Relaxed structures: Y8Ge3PS4

One point defect at a time was put into Y8Ge3PS4: S-on-Ge antisite; P interstitial. The perfect cell has 32 atoms. Its lattice was held, and the atoms relaxed.

Y8Ge3PS4 (R-3m), relaxed in r2SCAN:
{"group": "R-3m", "cell": {"a": 8.082, "c": 19.738}, "sites": [["Ge", "9d", 0, 0.5, 0.5], ["P", "3b", 0, 0, 0.5], ["S", "3a", 0, 0, 0], ["S", "9e", 0, 0.5, 0], ["Y", "6c", 0, 0, 0.2489], ["Y", "18h", 0.0007, 0.5003, 0.2477]]}

Y8Ge3PS4 (R-3m), relaxed in PBEsol:
{"group": "R-3m", "cell": {"a": 7.962, "c": 19.45}, "sites": [["Ge", "9d", 0, 0.5, 0.5], ["P", "3b", 0, 0, 0.5], ["S", "3a", 0, 0, 0], ["S", "9e", 0, 0.5, 0], ["Y", "6c", 0, 0, 0.2507], ["Y", "18h", 0.0023, 0.5011, 0.2492]]}

A neutral S-on-Ge antisite in Y8Ge3PS4 (R-3m), 32-atom cell, relaxed in r2SCAN:
{"group": "C2/m", "cell": {"a": 13.998, "b": 8.082, "c": 13.961, "beta": 109.52}, "sites": [["Ge", "2a", 0, 0, 0], ["Ge", "4e", 0.25, 0.25, 0], ["Ge", "4f", 0.25, 0.25, 0.5], ["P", "2b", 0, 0.5, 0], ["P", "2c", 0, 0, 0.5], ["S", "2d", 0, 0.5, 0.5], ["S", "4i", 0.2474, 0.5, 0.7476], ["S", "4i", 0.2493, 0, 0.7481], ["S", "8j", 0, 0.2525, 0.7477], ["Y", "4i", 0.1253, 0, 0.3776], ["Y", "4i", 0.1257, 0, 0.8766], ["Y", "4i", 0.1258, 0.5, 0.8785], ["Y", "4i", 0.1272, 0.5, 0.3776], ["Y", "8j", 0.124, 0.2508, 0.1219], ["Y", "8j", 0.1241, 0.2468, 0.621]]}

A neutral S-on-Ge antisite in Y8Ge3PS4 (R-3m), 32-atom cell, relaxed in PBEsol:
{"group": "C2/m", "cell": {"a": 13.791, "b": 7.962, "c": 13.758, "beta": 109.52}, "sites": [["Ge", "2a", 0, 0, 0], ["Ge", "4e", 0.25, 0.25, 0], ["Ge", "4f", 0.25, 0.25, 0.5], ["P", "2b", 0, 0.5, 0], ["P", "2c", 0, 0, 0.5], ["S", "2d", 0, 0.5, 0.5], ["S", "4i", 0.2479, 0.5, 0.7481], ["S", "4i", 0.2494, 0, 0.7481], ["S", "8j", 0, 0.2521, 0.7483], ["Y", "4i", 0.1242, 0, 0.3758], ["Y", "4i", 0.1244, 0.5, 0.8766], ["Y", "4i", 0.125, 0, 0.8741], ["Y", "4i", 0.1255, 0.5, 0.376], ["Y", "8j", 0.1237, 0.2478, 0.6223], ["Y", "8j", 0.1244, 0.252, 0.124]]}

A neutral P interstitial in Y8Ge3PS4 (R-3m), 32-atom cell, relaxed in r2SCAN:
{"group": "R3m", "cell": {"a": 8.082, "c": 39.476}, "sites": [["Ge", "9b", 0.001, 0.5005, 0.2496], ["Ge", "9b", 0.1704, 0.3408, 0.0836], ["P", "3a", 0, 0, 0.0721], ["P", "3a", 0, 0, 0.2491], ["P", "3a", 0, 0, 0.7494], ["S", "3a", 0, 0, 0.4998], ["S", "3a", 0, 0, 0.9944], ["S", "9b", 0.0011, 0.5005, 0.9985], ["S", "9b", 0.0073, 0.5037, 0.5016], ["Y", "3a", 0, 0, 0.1356], ["Y", "3a", 0, 0, 0.3725], ["Y", "3a", 0, 0, 0.6232], ["Y", "3a", 0, 0, 0.8758], ["Y", "9b", 0.0112, 0.5056, 0.3731], ["Y", "9b", 0.1668, 0.3335, 0.956], ["Y", "9b", 0.1683, 0.3366, 0.2098], ["Y", "9b", 0.1709, 0.3418, 0.4581]]}

A neutral P interstitial in Y8Ge3PS4 (R-3m), 32-atom cell, relaxed in PBEsol:
{"group": "R3m", "cell": {"a": 7.962, "c": 38.901}, "sites": [["Ge", "9b", 0.001, 0.5005, 0.2496], ["Ge", "9b", 0.1706, 0.3413, 0.0836], ["P", "3a", 0, 0, 0.0714], ["P", "3a", 0, 0, 0.2491], ["P", "3a", 0, 0, 0.7494], ["S", "3a", 0, 0, 0.4997], ["S", "3a", 0, 0, 0.9946], ["S", "9b", 0.0015, 0.5007, 0.9983], ["S", "9b", 0.0071, 0.5035, 0.5019], ["Y", "3a", 0, 0, 0.1358], ["Y", "3a", 0, 0, 0.3717], ["Y", "3a", 0, 0, 0.624], ["Y", "3a", 0, 0, 0.8753], ["Y", "9b", 0.0128, 0.5064, 0.3723], ["Y", "9b", 0.1674, 0.3349, 0.2092], ["Y", "9b", 0.1677, 0.3355, 0.9566], ["Y", "9b", 0.172, 0.3439, 0.4589]]}
